Relaxed structures: CdZnO2

Films of CdZnO2 with (010) faces were cut to different thicknesses. Each has the bulk's composition, and bare surfaces. Indices refer to the conventional cell of the ordered crystal (Pna21). The in-plane lattice was held at the bulk's, and all atoms relaxed.

CdZnO2 (Pna21), relaxed in HSE06:
{"group": "Pna2_1", "cell": {"a": 5.917, "b": 6.892, "c": 5.469}, "sites": [["Cd", "4a", 0.0897, 0.1231, 0.9991], ["O", "4a", 0.0633, 0.6087, 0.3635], ["O", "4a", 0.0998, 0.1412, 0.4041], ["Zn", "4a", 0.0768, 0.6263, 0.0021]]}

CdZnO2 (Pna21), relaxed in PBEsol:
{"group": "Pna2_1", "cell": {"a": 5.876, "b": 6.865, "c": 5.452}, "sites": [["Cd", "4a", 0.089, 0.1232, 0.9999], ["O", "4a", 0.0625, 0.6079, 0.3622], ["O", "4a", 0.1002, 0.142, 0.4048], ["Zn", "4a", 0.0766, 0.6265, 0.002]]}

CdZnO2 (Pna21), relaxed in r2SCAN+D3(BJ)-ATM:
{"group": "Pna2_1", "cell": {"a": 5.881, "b": 6.88, "c": 5.434}, "sites": [["Cd", "4a", 0.0896, 0.1229, 0.9987], ["O", "4a", 0.0612, 0.6076, 0.3624], ["O", "4a", 0.1003, 0.1423, 0.4061], ["Zn", "4a", 0.0766, 0.6266, 0.0016]]}

The (010) surface of CdZnO2 (Pna21), 3.4 Å film, relaxed in HSE06:
8
Lattice="5.4693 0 0 0 5.9175 0 0 0 14.9494" pbc="T T F"
O 0.742 0.372 6.512
Zn 5.245 1.869 6.883
O 3.753 2.924 6.934
Cd 2.463 1.22 7.493
Cd 5.198 4.698 7.456
O 1.019 2.993 8.016
Zn 2.51 4.049 8.067
O 3.476 5.545 8.438

The (010) surface of CdZnO2 (Pna21), 3.4 Å film, relaxed in PBEsol (doubtful: this method may have relaxed the cell to another structure than the given one):
8
Lattice="5.4518 0 0 0 5.8763 0 0 0 14.9494" pbc="T T F"
O 0.618 0.421 6.512
O 3.642 2.755 6.746
Cd 2.574 0.964 7.008
Zn 5.33 2.045 7.013
Zn 2.604 3.831 7.937
Cd 5.3 4.912 7.942
O 0.916 3.122 8.203
O 3.344 5.455 8.438

The (010) surface of CdZnO2 (Pna21), 3.4 Å film, relaxed in r2SCAN:
8
Lattice="5.4516 0 0 0 5.8957 0 0 0 14.9494" pbc="T T F"
O 0.75 0.379 6.488
Zn 5.205 1.844 6.875
O 3.749 2.94 6.932
Cd 5.185 4.675 7.42
Cd 2.459 1.221 7.529
O 1.023 2.956 8.018
Zn 2.479 4.052 8.075
O 3.476 5.517 8.461

The (010) surface of CdZnO2 (Pna21), 3.4 Å film, relaxed in r2SCAN+D3(BJ)-ATM:
8
Lattice="5.4349 0 0 0 5.8812 0 0 0 14.9494" pbc="T T F"
O 0.754 0.38 6.477
Zn 5.188 1.842 6.866
O 3.733 2.937 6.924
Cd 5.169 4.665 7.404
Cd 2.451 1.216 7.545
O 1.015 2.944 8.025
Zn 2.471 4.039 8.083
O 3.472 5.501 8.473

The (010) surface of CdZnO2 (Pna21), 6.9 Å film, relaxed in HSE06:
16
Lattice="5.4693 0 0 0 5.9175 0 0 0 18.3821" pbc="T T F"
O 0.567 0.575 6.494
Cd 2.643 0.722 6.742
O 3.536 2.626 6.742
Zn 5.356 2.271 6.919
Cd 0.011 5.326 8.217
O 0.785 3.304 8.27
Zn 2.759 3.468 8.309
O 3.28 5.379 8.419
O 3.28 2.42 9.963
O 0.785 0.345 10.112
Zn 2.759 0.509 10.073
Cd 0.011 2.368 10.165
Zn 5.356 5.23 11.463
Cd 2.643 3.681 11.64
O 3.536 5.585 11.64
O 0.567 3.533 11.889

The (010) surface of CdZnO2 (Pna21), 6.9 Å film, relaxed in PBEsol:
16
Lattice="5.4518 0 0 0 5.8763 0 0 0 18.3821" pbc="T T F"
O 0.554 0.54 6.467
O 3.534 2.652 6.728
Cd 2.612 0.763 6.792
Zn 5.325 2.213 6.958
Cd 0.014 5.273 8.213
O 0.801 3.257 8.277
Zn 2.761 3.456 8.31
O 3.275 5.352 8.435
O 3.275 2.414 9.947
O 0.801 0.319 10.105
Zn 2.761 0.518 10.072
Cd 0.014 2.335 10.169
Zn 5.325 5.151 11.424
Cd 2.612 3.701 11.59
O 3.534 5.59 11.654
O 0.554 3.478 11.915

The (010) surface of CdZnO2 (Pna21), 6.9 Å film, relaxed in r2SCAN:
16
Lattice="5.4516 0 0 0 5.8957 0 0 0 18.3821" pbc="T T F"
O 0.551 0.559 6.468
O 3.529 2.651 6.734
Cd 2.632 0.737 6.752
Zn 5.334 2.244 6.933
Cd 0.015 5.295 8.211
O 0.795 3.27 8.273
Zn 2.756 3.462 8.312
O 3.264 5.365 8.431
O 3.264 2.417 9.951
O 0.795 0.322 10.109
Zn 2.756 0.514 10.07
Cd 0.015 2.348 10.171
Zn 5.334 5.192 11.449
Cd 2.632 3.685 11.63
O 3.529 5.599 11.648
O 0.551 3.507 11.914

The (010) surface of CdZnO2 (Pna21), 6.9 Å film, relaxed in r2SCAN+D3(BJ)-ATM:
16
Lattice="5.4349 0 0 0 5.8812 0 0 0 18.3821" pbc="T T F"
O 0.546 0.553 6.463
O 3.515 2.651 6.728
Cd 2.626 0.735 6.751
Zn 5.317 2.239 6.931
Cd 0.018 5.282 8.211
O 0.792 3.258 8.274
Zn 2.75 3.454 8.312
O 3.254 5.354 8.433
O 3.254 2.414 9.949
O 0.792 0.317 10.108
Zn 2.75 0.513 10.07
Cd 0.018 2.341 10.171
Zn 5.317 5.179 11.451
Cd 2.626 3.675 11.631
O 3.515 5.592 11.654
O 0.546 3.493 11.919

The (010) surface of CdZnO2 (Pna21), 10.3 Å film, relaxed in HSE06:
24
Lattice="5.4693 0 0 0 5.9175 0 0 0 21.8148" pbc="T T F"
O 0.554 0.55 6.523
Cd 2.634 0.69 6.73
O 3.52 2.597 6.703
Zn 5.342 2.258 6.896
O 0.777 3.304 8.237
Zn 2.754 3.438 8.276
Cd 0.006 5.335 8.283
O 3.267 5.346 8.413
O 3.286 2.376 9.909
Zn 2.739 0.462 10.037
Cd 0.028 2.401 10.114
O 0.763 0.348 10.152
Cd 2.763 3.516 11.701
O 3.498 5.569 11.662
Zn 0.005 5.455 11.777
O 0.551 3.541 11.906
O 0.532 0.572 13.402
Cd 2.74 0.583 13.532
Zn 0.019 2.479 13.539
O 3.512 2.614 13.577
Zn 2.607 3.66 14.919
O 0.786 3.32 15.112
Cd 5.369 5.228 15.085
O 3.288 5.368 15.291

The (010) surface of CdZnO2 (Pna21), 10.3 Å film, relaxed in PBEsol:
24
Lattice="5.4518 0 0 0 5.8763 0 0 0 21.8148" pbc="T T F"
O 0.537 0.518 6.503
O 3.514 2.624 6.696
Cd 2.602 0.731 6.786
Zn 5.308 2.206 6.939
O 0.79 3.267 8.243
Zn 2.753 3.425 8.286
Cd 0.006 5.292 8.289
O 3.259 5.316 8.432
O 3.278 2.363 9.901
Zn 2.736 0.463 10.046
Cd 0.032 2.385 10.119
O 0.773 0.334 10.155
Cd 2.757 3.492 11.695
O 3.499 5.542 11.66
Zn 0.01 5.413 11.769
O 0.552 3.513 11.914
O 0.533 0.56 13.383
Cd 2.732 0.585 13.525
Zn 0.027 2.451 13.529
O 3.516 2.609 13.572
Zn 2.582 3.671 14.876
Cd 5.328 5.145 15.029
O 0.788 3.252 15.119
O 3.263 5.358 15.311

The (010) surface of CdZnO2 (Pna21), 10.3 Å film, relaxed in r2SCAN:
24
Lattice="5.4516 0 0 0 5.8957 0 0 0 21.8148" pbc="T T F"
O 0.536 0.533 6.503
Cd 2.623 0.701 6.739
O 3.511 2.619 6.691
Zn 5.317 2.233 6.908
O 0.785 3.274 8.235
Zn 2.75 3.428 8.275
Cd 0.008 5.309 8.284
O 3.248 5.326 8.423
O 3.271 2.366 9.895
Zn 2.735 0.462 10.037
Cd 0.034 2.39 10.12
O 0.77 0.332 10.158
Cd 2.759 3.506 11.695
O 3.496 5.564 11.657
Zn 0.009 5.434 11.778
O 0.545 3.53 11.92
O 0.523 0.569 13.392
Cd 2.734 0.587 13.531
Zn 0.024 2.467 13.539
O 3.511 2.621 13.58
Zn 2.592 3.663 14.907
O 0.785 3.277 15.124
Cd 5.349 5.195 15.076
O 3.262 5.363 15.312

The (010) surface of CdZnO2 (Pna21), 10.3 Å film, relaxed in r2SCAN+D3(BJ)-ATM:
24
Lattice="5.4349 0 0 0 5.8812 0 0 0 21.8148" pbc="T T F"
O 0.529 0.523 6.501
Cd 2.616 0.694 6.738
O 3.496 2.615 6.686
Zn 5.3 2.224 6.911
O 0.782 3.26 8.239
Zn 2.743 3.417 8.276
Cd 0.011 5.293 8.29
O 3.237 5.312 8.425
O 3.262 2.36 9.894
Zn 2.729 0.461 10.036
Cd 0.036 2.382 10.125
O 0.769 0.327 10.16
Cd 2.753 3.499 11.69
O 3.486 5.554 11.655
Zn 0.011 5.421 11.779
O 0.544 3.521 11.921
O 0.52 0.569 13.389
Cd 2.728 0.589 13.525
Zn 0.026 2.464 13.539
O 3.499 2.622 13.575
Zn 2.583 3.657 14.904
O 0.778 3.266 15.129
Cd 5.334 5.187 15.077
O 3.247 5.358 15.314

The (010) surface of CdZnO2 (Pna21), 13.7 Å film, relaxed in HSE06:
32
Lattice="5.4693 0 0 0 5.9175 0 0 0 25.2474" pbc="T T F"
O 0.55 0.563 6.504
Cd 2.63 0.702 6.721
O 3.517 2.608 6.711
Zn 5.34 2.269 6.887
O 0.774 3.316 8.229
Zn 2.751 3.448 8.287
Cd 0 5.346 8.262
O 3.263 5.357 8.404
O 3.275 2.389 9.924
Zn 2.732 0.471 10.026
O 0.756 0.363 10.129
Cd 0.019 2.415 10.1
O 3.494 5.56 11.644
Cd 2.758 3.504 11.747
Zn 0.003 5.47 11.754
O 0.542 3.56 11.892
O 0.542 0.601 13.355
Cd 2.758 0.545 13.5
Zn 0.003 2.511 13.494
O 3.494 2.601 13.603
O 0.756 3.322 15.119
Cd 0.019 5.374 15.147
Zn 2.732 3.43 15.221
O 3.275 5.347 15.323
O 3.263 2.399 16.844
O 0.774 0.357 17.019
Zn 2.751 0.489 16.961
Cd 0 2.387 16.985
Zn 5.34 5.227 18.36
Cd 2.63 3.661 18.526
O 3.517 5.567 18.536
O 0.55 3.521 18.743

The (010) surface of CdZnO2 (Pna21), 13.7 Å film, relaxed in PBEsol:
32
Lattice="5.4518 0 0 0 5.8763 0 0 0 25.2474" pbc="T T F"
O 0.532 0.528 6.49
O 3.509 2.632 6.711
Cd 2.595 0.739 6.783
Zn 5.305 2.213 6.937
O 0.786 3.277 8.241
Zn 2.749 3.431 8.304
Cd 5.451 5.3 8.276
O 3.253 5.325 8.429
O 3.265 2.374 9.923
Zn 2.728 0.471 10.04
O 0.764 0.35 10.138
Cd 0.02 2.398 10.113
O 3.495 5.528 11.644
Cd 2.75 3.476 11.749
Zn 0.008 5.431 11.756
O 0.543 3.536 11.903
O 0.543 0.598 13.345
Cd 2.75 0.538 13.498
Zn 0.008 2.493 13.492
O 3.495 2.59 13.604
O 0.764 3.288 15.11
Cd 0.02 5.337 15.135
Zn 2.728 3.409 15.208
O 3.265 5.312 15.324
O 3.253 2.387 16.819
Zn 2.749 0.493 16.944
O 0.786 0.339 17.007
Cd 5.451 2.362 16.972
Zn 5.305 5.151 18.31
Cd 2.595 3.677 18.465
O 3.509 5.57 18.536
O 0.532 3.466 18.758

The (010) surface of CdZnO2 (Pna21), 13.7 Å film, relaxed in r2SCAN:
32
Lattice="5.4516 0 0 0 5.8957 0 0 0 25.2474" pbc="T T F"
O 0.532 0.544 6.48
Cd 2.617 0.712 6.729
O 3.508 2.628 6.702
Zn 5.316 2.242 6.899
O 0.782 3.286 8.225
Zn 2.747 3.437 8.289
Cd 0.002 5.319 8.261
O 3.244 5.338 8.414
O 3.257 2.38 9.914
Zn 2.727 0.471 10.025
O 0.761 0.349 10.132
Cd 0.023 2.406 10.106
O 3.491 5.554 11.637
Cd 2.753 3.493 11.745
Zn 0.006 5.453 11.753
O 0.534 3.553 11.903
O 0.534 0.605 13.344
Cd 2.753 0.545 13.502
Zn 0.006 2.505 13.494
O 3.491 2.606 13.611
O 0.761 3.297 15.116
Cd 0.023 5.354 15.141
Zn 2.727 3.419 15.222
O 3.257 5.328 15.334
O 3.244 2.39 16.834
O 0.782 0.338 17.022
Zn 2.747 0.489 16.959
Cd 0.002 2.371 16.986
Zn 5.316 5.19 18.348
Cd 2.617 3.66 18.518
O 3.508 5.576 18.545
O 0.532 3.492 18.767

The (010) surface of CdZnO2 (Pna21), 13.7 Å film, relaxed in r2SCAN+D3(BJ)-ATM:
32
Lattice="5.4349 0 0 0 5.8812 0 0 0 25.2474" pbc="T T F"
O 0.525 0.537 6.481
Cd 2.61 0.707 6.733
O 3.492 2.627 6.701
Zn 5.299 2.236 6.904
O 0.779 3.274 8.231
Zn 2.74 3.428 8.293
Cd 0.004 5.305 8.268
O 3.233 5.326 8.419
O 3.247 2.376 9.916
Zn 2.72 0.472 10.028
O 0.759 0.347 10.135
Cd 0.024 2.4 10.112
O 3.481 5.543 11.638
Cd 2.747 3.486 11.746
Zn 0.008 5.44 11.754
O 0.533 3.545 11.905
O 0.533 0.605 13.342
Cd 2.747 0.546 13.502
Zn 0.008 2.5 13.493
O 3.481 2.603 13.609
O 0.759 3.287 15.112
Cd 0.024 5.341 15.136
Zn 2.72 3.412 15.219
O 3.247 5.316 15.331
O 3.233 2.386 16.828
O 0.779 0.333 17.016
Zn 2.74 0.488 16.954
Cd 0.004 2.364 16.979
Zn 5.299 5.176 18.344
Cd 2.61 3.648 18.515
O 3.492 5.567 18.546
O 0.525 3.478 18.766
